Computed properties of LuYbAl2O6 (P-3m1)

This crystal was modelled from YYbAl2O6 (P-3m1; itself made from YAlO3 by substitution) by replacing Y by Lu.

We optimised the atoms and lattice with plane-wave PBEsol in VASP, keeping the symmetry. For comparison we relaxed it with the machine-learned potential MACE-MPA-0.

Computing times, on virtual CPUs of a shared server
Method | k-points | One run
PBEsol (VASP) | 9×9×2 | 83 s on 1 CPU
r2SCAN (VASP) | 9×9×2 | 4.2 min on 1 CPU
MACE-MPA-0 | n/a | under 1 s on 1 CPU
One run is the wall time to compute the 10-atom cell from scratch, at fixed geometry with those k-points, plus any analysis of its bands, orbitals and charges, which differs between methods.

A machine-learned potential finds that this structure, once disturbed, distorts and gains at least 10 meV per atom. PBEsol: The 4f electrons are frozen in the core as in Yb3+ and Lu3+, so there are no 4f levels or moments; without U the 4f levels lie too near the Fermi level. PBEsol (VASP): With the Lu_3 pseudopotential, Lu's bonds to O and F come out up to about 1% shorter than in all-electron runs with the same functional, and volumes up to 4% smaller.

data_LuYbAl2O6
_symmetry_space_group_name_H-M 'P-3m1'
_symmetry_Int_Tables_number 164
_cell_length_a 3.362
_cell_length_b 3.362
_cell_length_c 11.379
_cell_angle_alpha 90
_cell_angle_beta 90
_cell_angle_gamma 120
loop_
_atom_site_label
_atom_site_fract_x
_atom_site_fract_y
_atom_site_fract_z
O1 0.3333 0.6667 0.0889
O2 0.3333 0.6667 0.4097
O3 0 0 0.2492
Al1 0.3333 0.6667 0.2493
Lu1 0 0 0
Yb1 0 0 0.5

Property | PBEsol | MACE-MPA-0
Band gap (eV) | 3.68 | n/a
Formation energy (eV/atom) | −3.451 | −3.177
Volume per atom (Å³) | 11.14 | 11.65
Bulk modulus (GPa) | n/a | 156
Harmonic-mean electron mass (m_e) | 0.374 | n/a
Harmonic-mean hole mass (m_e) | 1.09 | n/a

In PBEsol the valence edge is mainly O p; the conduction edge is mainly O s and Al s. In ABINIT, PBEsol gives a band gap of 0.00 eV. Local-orbital PBE in the program PySCF disagrees on the band gap, giving 0.00 eV.

At 0 K, MACE-MPA-0 finds no imaginary vibration in a supercell of 40 atoms.